Relaxed structures: FeCo3

Films of FeCo3 with (11-20) faces were cut to different thicknesses. Each has the bulk's composition, and bare surfaces. The in-plane lattice was held at the bulk's, and all atoms relaxed.

The (11-20) surface of FeCo3 (P-6m2), 3.7 Å film, spin-polarized, relaxed in PBEsol:
12
Lattice="8.0695 0 0 0 4.2497 0 0 0 15.4538" pbc="T T F"
Fe 1.009 0.759 6.509
Co 5.043 0.628 6.57
Co 3.042 3.558 6.58
Co 7.045 3.558 6.58
Co 3.055 1.375 7.727
Co 7.032 1.375 7.727
Co 5.043 2.783 7.727
Fe 1.009 2.955 7.727
Co 5.043 0.628 8.884
Fe 1.009 0.759 8.944
Co 3.042 3.558 8.874
Co 7.045 3.558 8.874

The (11-20) surface of FeCo3 (P-6m2), 4.9 Å film, spin-polarized, relaxed in PBEsol (doubtful: the cells may differ in a second way, such as a distortion that only some of them made, so their differences needn't come from the stated change):
16
Lattice="8.0695 0 0 0 4.2497 0 0 0 16.6806" pbc="T T F"
Fe 1.009 1.754 6.467
Co 5.043 0.315 6.6
Co 3.039 3.218 6.661
Co 7.048 3.218 6.661
Co 3.037 1.09 7.649
Co 7.05 1.09 7.649
Co 5.043 2.468 7.691
Fe 1.009 3.845 7.684
Co 5.043 0.343 8.99
Fe 1.009 1.72 8.997
Co 3.037 3.215 9.032
Co 7.05 3.215 9.032
Co 3.039 1.094 10.019
Co 7.048 1.094 10.019
Co 5.043 2.44 10.08
Fe 1.009 3.879 10.213

The (11-20) surface of FeCo3 (P-6m2), 6.1 Å film, spin-polarized, relaxed in PBEsol:
20
Lattice="8.0695 0 0 0 4.2497 0 0 0 17.9075" pbc="T T F"
Fe 1.009 0.763 6.485
Co 5.043 0.654 6.579
Co 3.037 3.541 6.577
Co 7.05 3.541 6.577
Co 3.058 1.377 7.671
Co 7.029 1.377 7.671
Co 5.043 2.814 7.694
Fe 1.009 2.94 7.663
Co 5.043 0.682 8.954
Fe 1.009 0.784 8.954
Co 3.063 3.509 8.954
Co 7.024 3.509 8.954
Co 3.058 1.377 10.236
Co 7.029 1.377 10.236
Co 5.043 2.814 10.213
Fe 1.009 2.94 10.244
Co 5.043 0.654 11.328
Co 3.037 3.541 11.331
Co 7.05 3.541 11.331
Fe 1.009 0.763 11.423

The (11-20) surface of FeCo3 (P-6m2), 7.4 Å film, spin-polarized, relaxed in PBEsol:
24
Lattice="8.0695 0 0 0 4.2497 0 0 0 19.1344" pbc="T T F"
Fe 1.009 0.752 6.496
Co 5.043 0.654 6.594
Co 3.032 3.538 6.589
Co 7.055 3.538 6.589
Co 3.061 1.377 7.658
Co 7.026 1.377 7.658
Co 5.043 2.824 7.692
Fe 1.009 2.924 7.671
Fe 1.009 0.78 8.939
Co 5.043 0.688 8.957
Co 3.062 3.523 8.959
Co 7.025 3.523 8.959
Co 3.062 1.398 10.175
Co 7.025 1.398 10.175
Co 5.043 2.812 10.177
Fe 1.009 2.905 10.195
Co 5.043 0.699 11.442
Fe 1.009 0.799 11.464
Co 3.061 3.502 11.477
Co 7.026 3.502 11.477
Co 3.032 1.413 12.546
Co 7.055 1.413 12.546
Co 5.043 2.778 12.54
Fe 1.009 2.877 12.638
